Relaxed structures: Ta3V3GaGe

Hydrostatic pressure was applied to Ta3V3GaGe. The atoms and the lattice relaxed at each pressure.

Ta3V3GaGe (R3), at 5 GPa, relaxed in PBEsol (VASP):
{"group": "R3", "cell": {"a": 6.96, "c": 8.395}, "sites": [["Ga", "3a", 0, 0, 0.492], ["Ge", "3a", 0, 0, 0.0078], ["Ta", "9b", 0.0008, 0.7486, 0.7498], ["V", "9b", 0.0759, 0.4071, 0.9169]]}

Ta3V3GaGe (R3), at 10 GPa, relaxed in PBEsol (VASP):
{"group": "R3", "cell": {"a": 6.904, "c": 8.34}, "sites": [["Ga", "3a", 0, 0, 0.4921], ["Ge", "3a", 0, 0, 0.0078], ["Ta", "9b", 0.0008, 0.7486, 0.7499], ["V", "9b", 0.077, 0.4081, 0.9168]]}

Ta3V3GaGe (R3), at 20 GPa, relaxed in PBEsol (VASP):
{"group": "R3", "cell": {"a": 6.809, "c": 8.24}, "sites": [["Ga", "3a", 0, 0, 0.4923], ["Ge", "3a", 0, 0, 0.0078], ["Ta", "9b", 0.0007, 0.7486, 0.75], ["V", "9b", 0.0784, 0.4094, 0.9167]]}
